Relaxed structures: Ga2AsSb

In Ga2AsSb, every Sb atom was replaced by N or P. Each began in the structure of Ga2AsSb, and the atoms and the lattice relaxed within its symmetry.

Ga2AsSb (P-4m2), relaxed in MS2 (GPAW):
{"group": "P-4m2", "cell": {"a": 4.172, "c": 5.903}, "sites": [["As", "1b", 0.5, 0.5, 0], ["Ga", "2g", 0, 0.5, 0.2338], ["Sb", "1d", 0, 0, 0.5]]}

Ga2AsSb (P-4m2), relaxed in revPBE+D3(BJ) (CP2K):
{"group": "P-4m2", "cell": {"a": 4.157, "c": 5.897}, "sites": [["As", "1b", 0.5, 0.5, 0], ["Ga", "2g", 0, 0.5, 0.2335], ["Sb", "1d", 0, 0, 0.5]]}

Ga2AsN (P-4m2), relaxed in revPBE+D3(BJ) (CP2K):
{"group": "P-4m2", "cell": {"a": 3.602, "c": 5.083}, "sites": [["As", "1b", 0.5, 0.5, 0], ["Ga", "2g", 0, 0.5, 0.3024], ["N", "1d", 0, 0, 0.5]]}

Ga2AsP (P-4m2), relaxed in PBE (GPAW):
{"group": "P-4m2", "cell": {"a": 3.998, "c": 5.655}, "sites": [["As", "1b", 0.5, 0.5, 0], ["Ga", "2g", 0, 0.5, 0.2584], ["P", "1d", 0, 0, 0.5]]}

Ga2AsP (P-4m2), relaxed in MS2 (GPAW):
{"group": "P-4m2", "cell": {"a": 3.951, "c": 5.59}, "sites": [["As", "1b", 0.5, 0.5, 0], ["Ga", "2g", 0, 0.5, 0.2577], ["P", "1d", 0, 0, 0.5]]}

Ga2AsP (P-4m2), relaxed in revPBE+D3(BJ) (CP2K):
{"group": "P-4m2", "cell": {"a": 3.911, "c": 5.543}, "sites": [["As", "1b", 0.5, 0.5, 0], ["Ga", "2g", 0, 0.5, 0.2603], ["P", "1d", 0, 0, 0.5]]}
